Relaxed structures: SiC

One point defect at a time was put into SiC: C vacancy (site 1 of 5); Si interstitial. The perfect cell has 40 atoms. Its lattice was held, and the atoms relaxed.

A neutral C vacancy (site 1 of 5) in SiC (P3m1), 40-atom cell, relaxed in PBEsol (VASP):
{"group": "P3m1", "cell": {"a": 6.16, "c": 12.6}, "sites": [["C", "1a", 0, 0, 0.5493], ["C", "1b", "1/3", "2/3", 0.3505], ["C", "1c", "2/3", "1/3", 0.1498], ["C", "1c", "2/3", "1/3", 0.749], ["C", "3d", 0.1665, 0.3329, 0.7508], ["C", "3d", 0.1667, 0.3333, 0.1503], ["C", "3d", 0.3333, 0.1667, 0.3497], ["C", "3d", 0.5001, 0.0003, 0.5498], ["C", "3d", 0.5019, 0.0038, 0.9487], ["Si", "1a", 0, 0, 0.3993], ["Si", "1a", 0, 0, 0.8049], ["Si", "1b", "1/3", "2/3", 0.2002], ["Si", "1c", "2/3", "1/3", 0.0005], ["Si", "1c", "2/3", "1/3", 0.5991], ["Si", "3d", 0.1663, 0.3326, 0.5998], ["Si", "3d", 0.1722, 0.3443, 0.0012], ["Si", "3d", 0.3335, 0.1667, 0.2002], ["Si", "3d", 0.5, 0.0001, 0.3998], ["Si", "3d", 0.5003, 0.0005, 0.7987]]}

A neutral Si interstitial in SiC (P3m1), 40-atom cell, spin-polarized, relaxed in PBEsol (VASP):
{"group": "P3m1", "cell": {"a": 6.16, "c": 12.6}, "sites": [["C", "1a", 0, 0, 0.3484], ["C", "1b", "1/3", "2/3", 0.1522], ["C", "1b", "1/3", "2/3", 0.7466], ["C", "1c", "2/3", "1/3", 0.5431], ["C", "1c", "2/3", "1/3", 0.9521], ["C", "3d", 0.1675, 0.335, 0.9546], ["C", "3d", 0.1698, 0.3396, 0.5443], ["C", "3d", 0.3333, 0.1666, 0.1503], ["C", "3d", 0.3367, 0.1684, 0.7503], ["C", "3d", 0.5002, 0.0004, 0.3473], ["Si", "1a", 0, 0, 0.1995], ["Si", "1a", 0, 0, 0.7058], ["Si", "1b", "1/3", "2/3", 0.0065], ["Si", "1b", "1/3", "2/3", 0.5937], ["Si", "1c", "2/3", "1/3", 0.3937], ["Si", "1c", "2/3", "1/3", 0.805], ["Si", "3d", 0.1672, 0.3344, 0.3947], ["Si", "3d", 0.179, 0.3579, 0.8103], ["Si", "3d", 0.3347, 0.1674, 0.0033], ["Si", "3d", 0.3373, 0.1686, 0.5882], ["Si", "3d", 0.5003, 0.0006, 0.1995]]}
